Crystal record: Nb2V2C3 (R3m)

The starting structure is that of Nb4C3 (R3m), with 1/2 of the Nb replaced by V in one ordered arrangement.

We optimised the atoms and lattice with plane-wave r2SCAN in our DFT code, keeping the symmetry. We then ran the hybrid HSE06 (our DFT code) on the result.

Computing times, on virtual CPUs of a shared Intel Xeon server
Method | k-points | One run
r2SCAN (our DFT code) | 15×15×15 | 2.7 min on 2 CPUs
MGGAC (VASP) | 15×15×15 | not given
r2SCAN+rVV10+SOC (our DFT code) | 15×15×15 | 2.6 min on 8 CPUs
HSE06 (our DFT code) | 12×12×12 | 88 s on 16 CPUs
One run is the wall time to compute the 7-atom cell from scratch, at fixed geometry with those k-points, plus any analysis of its bands, orbitals and charges, which differs between methods.

The formation energy's elemental references include diamond-cubic C. The resistivity is only the part that phonons cause in a perfect, ordered crystal, by the Boltzmann equation with harmonic phonons and no thermal expansion. In tests, half of 74 compounds measured 1.1 to 2 times r2SCAN's value, or 1.2 to 2.1 times PBEsol's, in part from their defects. A quarter measured more, carbides often several times as much, and a few about a third less than was computed. With a mean free path under about 3 nm a real metal's resistivity begins to saturate. That is left out, and may be why PBEsol puts titanium's and vanadium's about 25% high. Vanadium's is 60% high in r2SCAN, which makes its coupling too strong. The mean over directions is the inverse of the mean conductivity, and is near a polycrystal's value. HSE06 tends to make a metal's bands too wide and its moments too large, so a GGA is often nearer to measurement. The density of states is a broadened average over interpolated bands, and can be 20% or more from the value at the Fermi level itself.

Method | Formation energy (eV/atom) | Volume per atom (Å³) | Resistivity from phonons at 300 K (mean over directions), in μΩ cm | Density of states at E_F (states/eV per atom)
r2SCAN | −0.553 | 11.16 | 85.9 | 0.55
HSE06 | n/a | n/a | n/a | 0.40

It has no band gap in r2SCAN, and the states at the Fermi level are mainly V d and Nb d. It has none in HSE06 either. PBEsol in our DFT code disagrees on the resistivity from phonons at 300 K (mean over directions), giving 62.3 μΩ cm.

At 0 K, r2SCAN finds no imaginary vibration in a supercell of 875 atoms, though the machine-learned potential PET-OMAD-S finds almost no stiffness against one strain.

{"space_group": "R3m (No. 160, hexagonal axes)", "abc_angstrom": [3.058, 3.058, 28.95], "angles": [90, 90, 120], "sites": [["C", "3a", 0, 0, 0.4927], ["C", "3a", 0, 0, 0.0014], ["C", "3a", 0, 0, 0.9195], ["V", "3a", 0, 0, 0.6268], ["V", "3a", 0, 0, 0.7917], ["Nb", "3a", 0, 0, 0.3761], ["Nb", "3a", 0, 0, 0.2068]]}